Relaxed structures from a DFT study of Zn on Sn's site in SnO2 (P42/mnm)

They can include metastable forms and reference structures, such as a clean host or a free molecule. Learned potentials proposed many of the starting structures, and made any amorphous part.

A periodic cell (O48Sn23Zn, charge -2), relaxed in r2SCAN:
72
Lattice="9.5187 0 0 0 9.5187 0 0 0 9.6027" pbc="T T T"
Zn 0.002 0.007 0.004
O 3.839 0.918 1.604
O 8.583 0.931 1.626
Sn 2.351 2.35 1.575
Sn 7.173 2.346 1.598
O 0.92 3.84 1.604
O 5.696 3.824 1.603
O 3.824 5.694 1.604
O 8.6 5.677 1.605
Sn 2.346 7.172 1.599
Sn 7.172 7.17 1.574
O 0.938 8.586 1.626
O 5.683 8.602 1.604
Sn 0.001 -0.001 3.154
Sn 4.761 -0.001 3.199
O 1.466 1.467 3.214
O 6.188 1.475 3.211
O 3.302 3.3 3.184
O 8.046 3.329 3.211
Sn 0.001 4.759 3.199
Sn 4.761 4.759 3.188
O 1.474 6.188 3.213
O 6.219 6.219 3.183
O 3.333 8.043 3.212
O 8.055 8.051 3.214
O 3.834 0.92 4.799
O 8.601 0.917 4.8
Sn 2.388 2.387 4.8
Sn 7.149 2.37 4.8
O 0.922 3.834 4.8
O 5.682 3.839 4.8
O 3.839 5.68 4.8
O 8.598 5.684 4.8
Sn 2.371 7.148 4.8
Sn 7.133 7.131 4.799
O 0.919 8.602 4.801
O 5.687 8.598 4.8
Sn 0 0 6.448
Sn 4.76 0 6.399
O 1.466 1.467 6.386
O 6.187 1.475 6.387
O 3.301 3.3 6.416
O 8.046 3.33 6.387
Sn 0.001 4.759 6.399
Sn 4.76 4.76 6.412
O 1.475 6.188 6.388
O 6.219 6.22 6.415
O 3.333 8.043 6.388
O 8.054 8.052 6.386
O 3.839 0.917 7.995
O 8.582 0.934 7.974
Sn 2.35 2.35 8.025
Sn 7.173 2.346 8.001
O 0.921 3.84 7.995
O 5.696 3.825 7.996
O 3.824 5.695 7.996
O 8.599 5.678 7.994
Sn 2.346 7.174 8.002
Sn 7.171 7.17 8.025
O 0.937 8.586 7.973
O 5.681 8.601 7.995
Sn 4.76 0 9.601
O 1.463 1.467 9.601
O 6.183 1.48 9.601
O 3.318 3.315 9.601
O 8.042 3.334 9.601
Sn 0.001 4.76 9.6
Sn 4.76 4.76 9.601
O 1.48 6.184 9.602
O 6.202 6.205 9.601
O 3.337 8.039 9.602
O 8.06 8.05 9.601

A periodic cell (O48Sn23Zn), relaxed in r2SCAN:
72
Lattice="9.5187 0 0 0 9.5187 0 0 0 9.6027" pbc="T T T"
Sn 4.786 0.003 0.005
O 3.191 3.167 0.009
O 1.444 6.245 0.021
O 8.059 7.98 0.002
O 1.474 0.595 0.66
O 3.916 0.946 1.631
O 8.511 0.913 1.621
Sn 7.139 2.378 1.594
O 0.92 3.754 1.568
O 5.65 3.812 1.578
O 3.808 5.627 1.58
O 8.59 5.647 1.594
Sn 7.141 7.119 1.571
Sn 2.459 7.157 1.562
O 5.699 8.586 1.601
O 1.212 8.947 1.585
Sn 2.37 2.285 1.673
O 1.407 6.304 3.12
Sn 9.432 0.095 3.203
O 6.199 1.486 3.222
O 3.312 3.296 3.192
O 8.054 3.323 3.205
Sn 0.011 4.752 3.178
Sn 4.769 4.76 3.189
O 6.218 6.224 3.186
O 3.36 8.037 3.187
O 8.121 8.037 3.161
Sn 4.803 9.51 3.211
O 1.404 1.504 3.284
O 3.826 0.903 4.797
O 8.564 0.949 4.842
Sn 2.402 2.393 4.791
Sn 7.118 2.408 4.809
O 0.957 3.871 4.786
O 5.682 3.879 4.796
O 3.808 5.699 4.763
O 8.613 5.691 4.776
Sn 7.176 7.146 4.782
Sn 2.351 7.169 4.772
O 0.915 8.642 4.759
O 5.724 8.6 4.8
O 3.354 3.35 6.33
Sn 0.013 0.007 6.434
O 1.485 1.494 6.396
O 6.152 1.499 6.394
O 8.021 3.373 6.384
Sn 0.002 4.762 6.383
Sn 4.764 4.839 6.384
O 1.457 6.206 6.372
O 6.226 6.24 6.399
O 3.33 8.038 6.376
O 8.073 8.057 6.388
Sn 4.764 9.506 6.396
O 8.599 1.027 7.917
Sn 2.477 2.454 7.875
O 3.775 0.901 8.017
Sn 7.137 2.397 7.985
O 0.931 3.777 8.015
O 5.61 3.809 7.985
O 3.747 5.64 8.004
O 8.621 5.667 7.987
Sn 7.165 7.147 8.003
Sn 2.319 7.196 7.986
O 0.916 8.618 7.973
O 5.7 8.62 7.993
Zn 9.169 0.048 9.496
O 6.194 1.48 9.581
O 8.04 3.335 9.593
Sn 4.737 4.74 9.583
Sn 0.003 4.763 9.599
O 6.183 6.184 9.574
O 3.386 8.019 9.572

A periodic cell (O48Sn23Zn, atomic moments summing to 1.8 μB), relaxed in r2SCAN:
72
Lattice="9.5187 0 0 0 9.5187 0 0 0 9.6027" pbc="T T T"
O 6.198 1.465 0.004
O 8.056 3.32 0.004
O 8.067 8.064 -0.001
O 3.836 0.923 1.6
O 8.594 0.922 1.593
Sn 2.367 2.367 1.588
Sn 7.152 2.365 1.598
O 0.925 3.839 1.601
O 5.691 3.829 1.601
O 3.832 5.688 1.602
O 8.595 5.684 1.6
Sn 2.373 7.148 1.579
Sn 7.151 7.154 1.589
O 0.915 8.608 1.58
O 5.681 8.597 1.601
Sn 4.761 0.003 3.199
Sn 9.506 0.013 3.179
O 1.455 1.458 3.204
O 6.214 1.456 3.206
O 3.303 3.302 3.192
O 8.066 3.304 3.204
Sn 4.763 4.756 3.195
Sn 9.517 4.76 3.198
O 1.448 6.225 3.189
O 6.217 6.216 3.192
O 3.296 8.07 3.189
O 8.063 8.062 3.205
O 3.842 0.929 4.801
O 8.597 0.922 4.813
Sn 2.386 2.385 4.799
Sn 7.144 2.375 4.804
O 0.93 3.842 4.798
O 5.688 3.834 4.804
O 3.833 5.685 4.795
O 8.59 5.676 4.801
Sn 2.377 7.144 4.795
Sn 7.135 7.133 4.8
O 0.924 8.596 4.786
O 5.679 8.59 4.798
O 6.225 1.448 6.411
O 1.458 1.457 6.395
O 3.303 3.302 6.407
O 8.072 3.294 6.411
Sn 0.004 4.759 6.402
Sn 4.758 4.762 6.404
O 1.455 6.215 6.395
O 6.217 6.217 6.408
O 3.307 8.063 6.393
O 8.065 8.06 6.395
Sn 0.014 9.506 6.42
Sn 4.76 9.516 6.401
O 3.84 0.922 7.998
O 8.605 0.911 8.019
Sn 2.37 2.365 8.011
Sn 7.148 2.371 8.021
O 0.925 3.835 8
O 5.689 3.831 7.998
O 3.83 5.689 7.999
O 8.596 5.68 7.999
Sn 2.369 7.153 8.002
Sn 7.154 7.152 8.011
O 0.925 8.596 8.007
O 5.685 8.596 8
Zn 0.001 0.001 9.601
Sn 4.76 0 9.601
O 1.454 1.455 9.6
O 3.31 3.308 9.601
Sn 0.001 4.76 9.601
Sn 4.76 4.76 9.601
O 1.465 6.199 9.596
O 6.21 6.21 9.601
O 3.322 8.054 9.596

A periodic cell (O48Sn23Zn, charge +2, atomic moments summing to 1.7 μB), relaxed in r2SCAN:
72
Lattice="9.5187 0 0 0 9.5187 0 0 0 9.6027" pbc="T T T"
O 3.203 3.182 0.009
O 1.428 6.247 0.014
O 1.495 0.43 0.723
O 3.839 0.94 1.602
O 8.573 0.908 1.577
Sn 7.142 2.372 1.585
O 0.918 3.773 1.563
O 5.669 3.808 1.58
O 3.836 5.59 1.578
O 8.58 5.657 1.589
Sn 2.486 7.066 1.564
Sn 7.128 7.128 1.575
O 5.686 8.6 1.594
O 1.233 8.906 1.621
Sn 2.415 2.401 1.707
O 1.409 6.286 3.126
Sn 9.425 0.119 3.237
O 1.415 1.515 3.247
O 6.209 1.464 3.197
O 3.339 3.324 3.234
O 8.07 3.293 3.192
Sn 4.801 4.769 3.201
Sn 9.514 4.757 3.183
O 6.224 6.24 3.186
O 3.317 8.057 3.161
O 8.119 8.068 3.151
Sn 4.782 9.514 3.204
O 3.817 0.913 4.787
Sn 2.39 2.396 4.8
Sn 7.108 2.407 4.802
O 0.946 3.867 4.787
O 5.701 3.884 4.801
O 3.823 5.725 4.759
O 8.598 5.695 4.778
Sn 2.348 7.166 4.774
Sn 7.172 7.164 4.781
O 5.704 8.598 4.794
O 0.916 8.654 4.764
O 8.561 0.963 4.854
O 3.356 3.359 6.321
Sn 0.016 0.018 6.424
O 1.48 1.488 6.411
O 6.16 1.484 6.393
O 8.038 3.345 6.386
Sn 4.761 4.844 6.375
Sn 9.514 4.763 6.383
O 1.439 6.226 6.382
O 6.223 6.247 6.386
O 3.295 8.063 6.386
O 8.081 8.072 6.399
Sn 4.747 9.514 6.39
O 8.604 1.022 7.936
Sn 2.484 2.482 7.873
O 3.762 0.911 8.022
Sn 7.118 2.402 7.979
O 0.934 3.789 8.014
O 5.627 3.819 7.974
O 3.767 5.642 8.009
O 8.6 5.67 7.984
Sn 7.139 7.137 7.991
Sn 2.343 7.17 7.991
O 0.908 8.625 8.005
O 5.685 8.613 7.983
Zn 9.173 0 9.486
O 6.199 1.466 9.581
O 8.053 3.312 9.585
Sn 4.769 4.733 9.579
Sn 9.507 4.766 9.591
O 6.188 6.198 9.578
O 3.361 8.017 9.586
O 8.051 7.992 9.592
Sn 4.777 9.513 9.593

A periodic cell (O48Sn23Zn, charge -1, atomic moments summing to 0.9 μB), relaxed in r2SCAN:
72
Lattice="9.5187 0 0 0 9.5187 0 0 0 9.6027" pbc="T T T"
O 1.44 1.471 0.004
O 6.184 1.471 0.004
O 8.051 3.32 0
O 3.827 0.912 1.6
O 8.562 0.91 1.612
Sn 2.357 2.359 1.586
Sn 7.158 2.358 1.6
O 0.924 3.844 1.603
O 5.694 3.829 1.599
O 3.823 5.682 1.601
O 8.587 5.678 1.598
Sn 2.367 7.155 1.578
Sn 7.158 7.166 1.579
O 0.916 8.6 1.59
O 5.682 8.603 1.602
Sn 4.754 0.001 3.198
Sn 9.501 0.016 3.168
O 1.451 1.464 3.209
O 6.192 1.468 3.21
O 3.305 3.295 3.19
O 8.055 3.311 3.213
Sn 4.762 4.755 3.19
Sn 9.51 4.759 3.195
O 1.442 6.223 3.188
O 6.213 6.221 3.186
O 8.067 8.05 3.208
O 3.311 8.054 3.193
O 3.828 0.918 4.801
O 8.59 0.917 4.814
Sn 2.382 2.384 4.798
Sn 7.139 2.37 4.804
O 0.928 3.844 4.795
O 5.686 3.839 4.804
O 3.827 5.675 4.792
O 8.584 5.671 4.801
Sn 2.374 7.144 4.791
Sn 7.129 7.132 4.797
O 0.925 8.6 4.78
O 5.684 8.598 4.796
O 1.446 1.465 6.388
O 6.203 1.46 6.403
O 3.3 3.294 6.41
O 8.069 3.292 6.408
Sn 0.002 4.757 6.401
Sn 4.752 4.759 6.405
O 1.458 6.204 6.383
O 6.208 6.219 6.406
O 3.32 8.046 6.386
O 8.062 8.053 6.385
Sn 0.013 9.499 6.425
Sn 4.757 9.514 6.4
O 3.828 0.913 7.994
O 8.601 0.918 8.004
Sn 2.355 2.351 8.016
Sn 7.145 2.359 8.018
O 0.927 3.839 7.997
O 5.69 3.832 7.995
O 3.82 5.685 7.997
O 8.59 5.673 7.993
Sn 2.356 7.157 7.997
Sn 7.157 7.157 8.009
O 0.95 8.604 7.983
O 5.687 8.602 7.995
O 3.313 3.301 9.6
Sn 4.757 4.757 9.6
Sn 9.516 4.757 9.6
O 1.461 6.196 9.596
O 6.201 6.213 9.598
O 3.332 8.041 9.593
O 8.068 8.049 9.591
Sn 4.757 9.516 9.597
Zn 9.516 9.517 9.597

A periodic cell (O48Sn23Zn, charge +1, atomic moments summing to 0.9 μB), relaxed in r2SCAN:
72
Lattice="9.5187 0 0 0 9.5187 0 0 0 9.6027" pbc="T T T"
O 3.188 3.174 0.007
O 1.422 6.251 0.02
O 1.484 0.458 0.728
O 3.85 0.942 1.605
O 8.564 0.891 1.569
Sn 7.146 2.369 1.576
O 0.909 3.768 1.561
O 5.659 3.804 1.578
O 3.823 5.588 1.574
O 8.581 5.657 1.59
Sn 2.483 7.08 1.564
Sn 7.133 7.132 1.573
O 5.68 8.596 1.595
Sn 2.394 2.373 1.699
O 1.244 8.913 1.654
O 1.402 6.293 3.124
Sn 9.417 0.114 3.237
O 6.214 1.462 3.194
O 3.326 3.317 3.218
O 8.061 3.295 3.19
Sn 4.793 4.765 3.194
Sn 9.507 4.757 3.18
O 6.22 6.238 3.182
O 3.327 8.048 3.168
O 8.112 8.063 3.156
Sn 4.785 9.513 3.204
O 1.398 1.521 3.254
O 3.815 0.912 4.783
Sn 2.386 2.397 4.79
Sn 7.103 2.412 4.803
O 0.946 3.877 4.784
O 5.684 3.882 4.796
O 3.815 5.719 4.757
O 8.598 5.697 4.772
Sn 2.34 7.168 4.774
Sn 7.168 7.161 4.782
O 5.699 8.597 4.792
O 0.911 8.656 4.771
O 8.556 0.966 4.851
O 3.35 3.361 6.317
Sn 0.004 0.023 6.438
O 1.481 1.498 6.397
O 6.15 1.49 6.387
O 8.015 3.366 6.38
Sn 4.76 4.848 6.379
Sn 9.503 4.766 6.381
O 1.436 6.225 6.381
O 6.22 6.247 6.391
O 3.298 8.054 6.384
O 8.072 8.071 6.389
Sn 4.746 9.514 6.388
O 8.609 1.029 7.94
Sn 2.478 2.479 7.866
O 3.755 0.905 8.018
Sn 7.13 2.39 7.976
O 0.925 3.789 8.011
O 5.611 3.806 7.973
O 3.749 5.637 8.01
O 8.607 5.678 7.984
Sn 2.321 7.187 7.993
Sn 7.149 7.151 7.99
O 0.91 8.645 8.011
O 5.681 8.617 7.982
Zn 9.203 9.517 9.474
O 6.19 1.472 9.579
O 8.037 3.326 9.584
Sn 4.766 4.732 9.574
Sn 9.499 4.768 9.589
O 6.188 6.199 9.574
O 3.368 8.012 9.586
O 8.049 7.999 9.595
Sn 4.777 9.516 9.592

A periodic cell (O96Sn47Zn, charge -2), relaxed in r2SCAN:
144
Lattice="-9.5187 -9.5187 0 9.5187 -9.5187 0 0 -9.5187 9.6027" pbc="T T T"
Zn 0.002 -19.032 0.003
O -1.487 -15.692 0
Sn -0.006 -14.284 0
O -3.3 -12.818 0
O 1.446 -12.814 0
O -6.172 -11.006 0
O -1.451 -10.97 0
O 3.295 -10.965 0
Sn -4.765 -9.525 0
Sn 0 -9.519 0
Sn 4.765 -9.512 0
O -3.295 -8.073 0
O 1.451 -8.068 0
O -8.049 -8.047 0
O 6.172 -8.03 0
O -6.194 -6.195 0
O -1.446 -6.224 0
O 3.3 -6.219 0
Sn -4.759 -4.759 0
Sn 0.007 -4.754 0
Sn 4.759 -4.759 0
O -3.324 -3.323 0
O 1.487 -3.346 0
O -1.468 -1.471 0
O -0.945 -18.094 1.627
Sn -2.354 -16.683 1.6
Sn 2.356 -16.681 1.576
O -3.832 -15.205 1.604
O 0.926 -15.179 1.607
O -5.687 -13.351 1.604
O -0.919 -13.335 1.601
O 3.829 -13.348 1.604
Sn -7.165 -11.872 1.599
Sn -2.376 -11.895 1.605
Sn 2.377 -11.896 1.602
Sn 7.164 -11.874 1.575
O -8.574 -10.461 1.627
O -3.816 -10.437 1.601
O 0.922 -10.441 1.607
O 5.661 -10.443 1.607
O -5.661 -8.594 1.607
O -0.922 -8.597 1.607
O 3.816 -8.6 1.602
Sn -2.377 -7.142 1.603
Sn 2.376 -7.143 1.605
O -3.829 -5.69 1.604
O 0.919 -5.702 1.601
O -0.925 -3.858 1.607
Sn 0 -19.037 3.129
O -1.464 -20.502 3.208
O -3.34 -17.56 3.215
O 1.464 -17.572 3.208
O -6.216 -15.735 3.205
O -1.477 -15.698 3.214
O 3.306 -15.732 3.184
Sn -4.759 -14.278 3.198
Sn -0.005 -14.273 3.202
Sn 4.76 -14.278 3.197
O -8.042 -12.858 3.214
O -3.303 -12.821 3.206
O 1.45 -12.817 3.203
O 6.213 -12.824 3.184
O -6.179 -10.996 3.214
O -1.455 -10.974 3.209
O 3.299 -10.969 3.203
Sn -4.754 -9.524 3.202
Sn 0 -9.519 3.225
Sn 4.755 -9.513 3.202
O -3.299 -8.069 3.203
O 1.456 -8.063 3.209
O -1.45 -6.22 3.203
Sn 0.006 -4.764 3.202
Sn 2.375 -21.413 4.796
O 0.923 -19.96 4.788
O -5.683 -18.112 4.806
O -0.923 -18.114 4.788
O 3.835 -18.112 4.797
Sn -7.135 -16.654 4.815
Sn -2.375 -16.662 4.796
Sn 2.384 -16.654 4.788
O -8.593 -15.202 4.806
O -3.835 -15.202 4.806
O 0.926 -15.202 4.797
O 5.684 -15.202 4.797
O -5.683 -13.354 4.806
O -0.925 -13.354 4.806
O 3.835 -13.354 4.797
O 8.593 -13.354 4.797
Sn -2.383 -11.902 4.815
Sn 2.375 -11.894 4.806
Sn 7.135 -11.902 4.788
O -3.835 -10.444 4.806
O 0.924 -10.441 4.815
O 5.684 -10.444 4.796
O -0.923 -8.596 4.816
Sn -2.375 -7.144 4.807
Sn -0.005 -23.792 6.401
O 1.45 -22.336 6.4
O -1.455 -20.493 6.394
O 3.299 -20.488 6.4
Sn -4.754 -19.043 6.401
Sn 0 -19.037 6.378
Sn 4.755 -19.032 6.401
O -3.299 -17.587 6.4
O 1.455 -17.582 6.394
O 6.179 -17.56 6.388
O -6.213 -15.732 6.418
O -1.45 -15.739 6.4
O 3.303 -15.735 6.397
O 8.042 -15.698 6.388
Sn -4.759 -14.278 6.406
Sn 0.006 -14.283 6.401
Sn 4.759 -14.278 6.405
O 1.477 -12.858 6.388
O -3.305 -12.824 6.419
O 6.216 -12.821 6.397
O -1.463 -10.983 6.395
O 3.34 -10.996 6.388
O 1.464 -8.054 6.395
Sn 0.001 -9.519 6.475
O 0.926 -24.698 7.995
O -0.919 -22.854 8.002
O 3.829 -22.866 7.999
Sn -2.376 -21.413 7.997
Sn 2.377 -21.415 8
O -3.816 -19.956 8.001
O 0.922 -19.959 7.996
O 5.662 -19.962 7.996
O -5.661 -18.112 7.996
O -0.922 -18.116 7.996
O 3.816 -18.119 8.001
O 8.575 -18.094 7.976
Sn -7.163 -16.682 8.027
Sn -2.377 -16.66 8.001
Sn 2.376 -16.662 7.997
Sn 7.165 -16.683 8.004
O -3.828 -15.209 7.999
O 0.919 -15.221 8.001
O 5.687 -15.205 7.999
O -0.925 -13.377 7.995
O 3.832 -13.351 7.999
Sn -2.354 -11.874 8.028
Sn 2.354 -11.872 8.003
O 0.945 -10.461 7.976

A periodic cell (O96Sn47Zn, atomic moments summing to 1.8 μB), relaxed in r2SCAN:
144
Lattice="-9.5187 -9.5187 0 9.5187 -9.5187 0 0 -9.5187 9.6027" pbc="T T T"
O -1.468 -15.711 0
Sn -0.001 -14.276 0.001
O -3.303 -12.821 0
O -6.192 -10.989 -0.001
O -1.454 -10.973 0
O 8.063 -10.972 0
Sn -4.758 -9.521 0
Sn 0 -9.519 0
Sn 4.758 -9.517 -0.001
O -8.063 -8.065 -0.001
O -3.3 -8.068 0.001
O 1.454 -8.065 0
O 6.192 -8.048 0
O -6.204 -6.205 0
O -1.45 -6.22 0.002
O 3.303 -6.217 0
Sn -4.759 -4.76 0
Sn 4.759 -4.76 0
O -3.314 -3.314 -0.001
O 1.468 -3.327 0
Zn 0.001 0.001 0
O -0.93 -18.111 1.585
Sn -2.37 -16.664 1.591
Sn 2.367 -16.668 1.586
O -3.834 -15.204 1.603
O 0.924 -15.194 1.601
O -5.688 -13.35 1.601
O 3.832 -13.351 1.602
O -0.923 -13.347 1.603
Sn -7.15 -11.889 1.586
Sn -2.378 -11.897 1.603
Sn 2.378 -11.898 1.599
Sn 7.151 -11.89 1.584
O -8.605 -10.433 1.569
O -3.83 -10.441 1.602
O 0.924 -10.441 1.606
O 5.679 -10.443 1.6
O -5.677 -8.592 1.598
O -0.922 -8.597 1.606
O 3.829 -8.596 1.602
Sn -2.377 -7.142 1.603
Sn 2.378 -7.141 1.602
O -3.829 -5.688 1.6
O 0.923 -5.69 1.601
O -0.926 -3.845 1.599
O -1.456 -20.494 3.199
Sn -0.008 -19.028 3.158
O -3.307 -17.583 3.2
O 1.455 -17.581 3.198
O -6.216 -15.733 3.204
O -1.457 -15.73 3.201
O 3.305 -15.735 3.191
Sn -4.761 -14.276 3.198
Sn 0.001 -14.276 3.2
Sn 4.762 -14.282 3.196
O -8.072 -12.817 3.192
O -3.305 -12.821 3.205
O 1.454 -12.821 3.202
O 6.216 -12.823 3.191
O -6.222 -10.966 3.19
O -1.455 -10.975 3.207
O 3.303 -10.974 3.202
Sn -4.759 -9.516 3.199
Sn 0 -9.519 3.214
Sn 4.756 -9.52 3.199
O -3.299 -8.067 3.206
O 1.456 -8.063 3.207
O -1.451 -6.222 3.207
Sn -0.003 -4.761 3.198
Sn 2.371 -21.407 4.792
O 0.917 -19.954 4.78
O -5.681 -18.111 4.802
O -0.926 -18.113 4.786
O 3.84 -18.111 4.803
Sn -7.139 -16.655 4.81
Sn -2.379 -16.656 4.8
Sn 2.381 -16.658 4.792
O -8.591 -15.197 4.8
O -3.838 -15.201 4.803
O 0.927 -15.2 4.801
O 5.689 -15.207 4.803
O -0.927 -13.356 4.802
O 3.837 -13.355 4.8
O 8.591 -13.359 4.802
O -5.689 -13.349 4.8
Sn -2.382 -11.898 4.811
Sn 2.378 -11.9 4.802
Sn 7.139 -11.901 4.793
O -3.84 -10.445 4.799
O 0.926 -10.443 4.816
O 5.681 -10.445 4.801
O -0.916 -8.602 4.823
Sn -2.371 -7.149 4.811
Sn 0.003 -23.795 6.404
O 1.451 -22.335 6.396
O -1.456 -20.493 6.395
O 3.299 -20.49 6.396
Sn -4.757 -19.036 6.404
Sn 0 -19.037 6.388
Sn 4.759 -19.041 6.403
O -3.303 -17.583 6.4
O 1.455 -17.582 6.395
O 6.222 -17.59 6.412
O -6.216 -15.734 6.412
O -1.454 -15.736 6.401
O 3.305 -15.736 6.397
O 8.072 -15.739 6.41
Sn -4.763 -14.274 6.407
Sn -0.001 -14.28 6.402
Sn 4.761 -14.281 6.404
O -3.305 -12.821 6.412
O 1.456 -12.827 6.402
O 6.215 -12.823 6.398
O -1.456 -10.975 6.404
O 3.307 -10.974 6.402
Sn 0.008 -9.528 6.445
O 1.456 -8.063 6.404
O 0.926 -24.711 8.003
O -0.924 -22.867 8.001
O 3.829 -22.868 8.003
Sn -2.378 -21.416 8
Sn 2.377 -21.414 7.999
O -3.83 -19.96 8
O 0.922 -19.96 7.996
O 5.677 -19.964 8.004
O -5.679 -18.113 8.002
O -0.924 -18.115 7.997
O 3.83 -18.115 8
O 8.605 -18.123 8.034
Sn -7.151 -16.666 8.018
Sn -2.378 -16.659 8.004
Sn 2.378 -16.66 7.999
Sn 7.15 -16.667 8.017
O -3.832 -15.206 8.001
O 0.923 -15.209 8
O 5.688 -15.206 8.002
O -0.924 -13.362 8.001
O 3.834 -13.352 7.999
Sn -2.367 -11.889 8.017
Sn 2.37 -11.892 8.011
O 0.929 -10.446 8.018
O 1.45 -22.336 9.601
O 3.3 -20.488 9.602
Sn 0.001 -14.28 9.601

A periodic cell (O96Sn47Zn, charge -1, atomic moments summing to 0.9 μB), relaxed in r2SCAN:
144
Lattice="-9.5187 -9.5187 0 9.5187 -9.5187 0 0 -9.5187 9.6027" pbc="T T T"
O 1.451 -17.569 0.008
O -1.475 -15.707 0
Sn -0.002 -14.282 0.001
O 6.2 -12.834 0
O -1.453 -10.972 -0.001
Sn -4.759 -9.521 -0.001
Sn 0 -9.518 -0.001
Sn 4.759 -9.516 -0.001
O -3.298 -8.069 0
O 1.452 -8.065 0
O 6.183 -8.042 0.003
O -1.449 -6.221 0.001
O 3.301 -6.216 0
Sn -4.76 -4.759 -0.001
Sn 4.759 -4.759 -0.001
O 1.474 -3.33 -0.001
O -0.957 -18.121 1.605
Sn -2.362 -16.671 1.598
Sn 2.361 -16.676 1.58
O -3.833 -15.204 1.603
O 0.924 -15.187 1.606
O 3.831 -13.351 1.603
O -5.69 -13.349 1.601
O -0.923 -13.344 1.601
Sn -7.153 -11.876 1.586
Sn -2.377 -11.896 1.603
Sn 2.378 -11.899 1.6
Sn 7.162 -11.872 1.574
O -8.607 -10.443 1.581
O -3.824 -10.441 1.601
O 0.923 -10.442 1.605
O 5.67 -10.44 1.604
O -5.669 -8.596 1.603
O -0.922 -8.596 1.607
O 3.822 -8.597 1.602
Sn -2.377 -7.142 1.603
Sn 2.376 -7.14 1.604
O -3.829 -5.689 1.602
O 0.921 -5.692 1.601
O -0.928 -3.85 1.603
Sn -0.01 -19.023 3.149
O -1.452 -20.501 3.204
O -3.323 -17.571 3.208
O 1.458 -17.577 3.203
O -6.217 -15.732 3.204
O -1.466 -15.715 3.208
O 3.307 -15.736 3.187
Sn -4.761 -14.275 3.197
Sn -0.003 -14.274 3.201
Sn 4.765 -14.28 3.197
O -8.068 -12.82 3.193
O -3.306 -12.821 3.204
O 1.453 -12.82 3.201
O 6.218 -12.82 3.183
O -6.208 -10.975 3.198
O -1.455 -10.974 3.208
O 3.301 -10.972 3.201
Sn -4.756 -9.52 3.2
Sn 0.001 -9.52 3.218
Sn 4.753 -9.516 3.2
O -3.297 -8.069 3.205
O 1.455 -8.062 3.209
O -1.449 -6.223 3.207
Sn -0.002 -4.761 3.199
Sn 2.372 -21.406 4.793
O 0.919 -19.954 4.779
O -5.684 -18.111 4.805
O -0.929 -18.111 4.789
O 3.838 -18.11 4.799
Sn -7.136 -16.652 4.812
Sn -2.38 -16.655 4.8
Sn 2.383 -16.654 4.79
O -8.59 -15.195 4.8
O -3.84 -15.2 4.803
O 0.926 -15.201 4.798
O 5.691 -15.205 4.802
O -5.692 -13.35 4.8
O -0.926 -13.354 4.803
O 3.839 -13.356 4.798
O 8.589 -13.361 4.801
Sn -2.383 -11.901 4.812
Sn 2.38 -11.901 4.801
Sn 7.136 -11.903 4.789
O -3.838 -10.445 4.803
O 0.928 -10.445 4.812
O 5.683 -10.444 4.797
O -0.919 -8.601 4.822
Sn -2.373 -7.149 4.809
Sn 0.001 -23.794 6.403
O 1.449 -22.333 6.395
O -1.455 -20.494 6.392
O 3.296 -20.487 6.396
Sn -4.754 -19.039 6.401
Sn -0.001 -19.036 6.383
Sn 4.755 -19.036 6.402
O -3.302 -17.583 6.4
O 1.455 -17.581 6.394
O 6.208 -17.581 6.404
O -6.218 -15.736 6.419
O -1.453 -15.735 6.401
O 3.305 -15.735 6.398
O 8.068 -15.736 6.408
Sn -4.765 -14.276 6.404
Sn 0.003 -14.281 6.4
Sn 4.761 -14.28 6.404
O -3.307 -12.82 6.415
O 1.466 -12.84 6.393
O 6.216 -12.824 6.398
O -1.458 -10.978 6.398
O 3.322 -10.984 6.394
O 1.452 -8.055 6.397
Sn 0.01 -9.532 6.452
O 0.928 -24.705 7.999
O -0.922 -22.864 8
O 3.828 -22.866 8
Sn -2.376 -21.415 7.998
Sn 2.376 -21.414 7.998
O -3.822 -19.959 8
O 0.922 -19.959 7.994
O 5.668 -19.96 7.998
O -5.671 -18.116 7.998
O -0.924 -18.114 7.996
O 3.824 -18.114 8
O 8.609 -18.112 8.02
Sn -7.162 -16.684 8.028
Sn -2.378 -16.657 8.002
Sn 2.377 -16.659 7.998
Sn 7.153 -16.68 8.016
O -3.832 -15.204 7.998
O 0.923 -15.212 8.001
O 5.689 -15.207 8.001
O -0.925 -13.369 7.996
O 3.832 -13.352 7.998
Sn -2.362 -11.879 8.022
Sn 2.362 -11.885 8.004
O 0.956 -10.435 7.997
O -3.302 -22.339 9.602
O 1.448 -22.335 9.6
O -6.182 -20.515 9.599
O 3.297 -20.487 9.601
O -6.2 -15.722 9.602
Sn 0.002 -14.274 9.601
O -1.452 -10.985 9.593
Zn 0 -9.518 9.601
